Relaxed structures: PdAu

Biaxial strain was applied to PdAu in the (10-10) plane. Positive strain is tensile. Indices refer to the conventional cell of the ordered crystal (R-3m). On the cubic axes of the simpler crystal in which Pd and Au aren't told apart, (10-10) is of the type {211}. The atoms and the rest of the lattice relaxed, so that the only stress is the imposed one.

PdAu (R-3m), +0.75% biaxial strain in the (10-10) plane, relaxed in PBEsol (GPAW):
{"group": "C2/m", "cell": {"a": 4.86, "b": 2.851, "c": 4.89, "beta": 108.93}, "sites": [["Au", "2a", 0, 0, 0], ["Pd", "2d", 0, 0.5, 0.5]]}

PdAu (R-3m), +1.5% biaxial strain in the (10-10) plane, relaxed in PBEsol (GPAW):
{"group": "C2/m", "cell": {"a": 4.821, "b": 2.872, "c": 4.907, "beta": 108.26}, "sites": [["Au", "2a", 0, 0, 0], ["Pd", "2d", 0, 0.5, 0.5]]}

PdAu (R-3m), +2.25% biaxial strain in the (10-10) plane, relaxed in PBEsol (GPAW):
{"group": "C2/m", "cell": {"a": 4.782, "b": 2.893, "c": 4.923, "beta": 107.54}, "sites": [["Au", "2a", 0, 0, 0], ["Pd", "2d", 0, 0.5, 0.5]]}

PdAu (R-3m), +2.25% biaxial strain in the (10-10) plane, other dimensions held, relaxed in PBEsol (GPAW):
{"group": "C2/m", "cell": {"a": 4.901, "b": 2.893, "c": 4.971, "beta": 109.19}, "sites": [["Au", "2a", 0, 0, 0], ["Pd", "2d", 0, 0.5, 0.5]]}
